Relaxed structures: LiCuO

Films of LiCuO were cut with (100) or (110) faces. Each has the bulk's composition, and bare surfaces. The in-plane lattice was held at the bulk's, and all atoms relaxed.

The (100) surface of LiCuO (I4/mmm), 8.5 Å film, relaxed in PBE (VASP):
24
Lattice="8.513 0 0 0 3.872 0 0 0 20.499" pbc="T T F"
Li 0 1.936 6.308
O 0 0 6.489
Cu 3.087 1.936 6.951
Cu 5.426 1.936 6.951
Li 1.214 0 7.902
Li 7.299 0 7.902
O 1.676 1.936 8.165
O 6.837 1.936 8.165
Li 0 1.936 9.179
Cu 2.897 1.936 9.538
Cu 5.616 1.936 9.538
O 0 0 9.708
O 4.256 1.936 10.791
Cu 1.36 0 10.961
Cu 7.153 0 10.961
Li 4.256 0 11.32
O 2.581 0 12.334
O 5.932 0 12.334
Li 3.043 1.936 12.597
Li 5.47 1.936 12.597
Cu 1.17 0 13.548
Cu 7.343 0 13.548
O 4.256 1.936 14.01
Li 4.256 0 14.191
